Relaxed structures: Co6AlGa

Biaxial strain was applied to Co6AlGa in the (110) plane. Positive strain is tensile. The atoms and the rest of the lattice relaxed, so that the only stress is the imposed one.

Co6AlGa (P4/mmm), spin-polarized, relaxed in PBEsol (VASP):
{"group": "P4/mmm", "cell": {"a": 3.618, "c": 6.686}, "sites": [["Al", "1c", 0.5, 0.5, 0], ["Co", "1a", 0, 0, 0], ["Co", "1d", 0.5, 0.5, 0.5], ["Co", "4i", 0, 0.5, 0.2501], ["Ga", "1b", 0, 0, 0.5]]}

Co6AlGa (P4/mmm), -0.75% biaxial strain in the (110) plane, spin-polarized, relaxed in PBEsol (VASP):
{"group": "Cmmm", "cell": {"a": 5.077, "b": 5.16, "c": 6.638}, "sites": [["Al", "2b", 0, 0.5, 0], ["Co", "2a", 0, 0, 0], ["Co", "2c", 0, 0.5, 0.5], ["Co", "8m", 0.25, 0.25, 0.2501], ["Ga", "2d", 0, 0, 0.5]]}

Co6AlGa (P4/mmm), +0.75% biaxial strain in the (110) plane, spin-polarized, relaxed in PBEsol (VASP):
{"group": "Cmmm", "cell": {"a": 5.075, "b": 5.154, "c": 6.739}, "sites": [["Al", "2b", 0, 0.5, 0], ["Co", "2a", 0, 0, 0], ["Co", "2c", 0, 0.5, 0.5], ["Co", "8m", 0.25, 0.25, 0.2501], ["Ga", "2d", 0, 0, 0.5]]}

Co6AlGa (P4/mmm), +1.5% biaxial strain in the (110) plane, spin-polarized, relaxed in PBEsol (VASP):
{"group": "Cmmm", "cell": {"a": 5.036, "b": 5.193, "c": 6.789}, "sites": [["Al", "2b", 0, 0.5, 0], ["Co", "2a", 0, 0, 0], ["Co", "2c", 0, 0.5, 0.5], ["Co", "8m", 0.25, 0.25, 0.2502], ["Ga", "2d", 0, 0, 0.5]]}

Co6AlGa (P4/mmm), +1.5% biaxial strain in the (110) plane, other dimensions held, spin-polarized, relaxed in PBEsol (VASP):
{"group": "Cmmm", "cell": {"a": 5.116, "b": 5.193, "c": 6.789}, "sites": [["Al", "2b", 0, 0.5, 0], ["Co", "2a", 0, 0, 0], ["Co", "2c", 0, 0.5, 0.5], ["Co", "8m", 0.25, 0.25, 0.2503], ["Ga", "2d", 0, 0, 0.5]]}
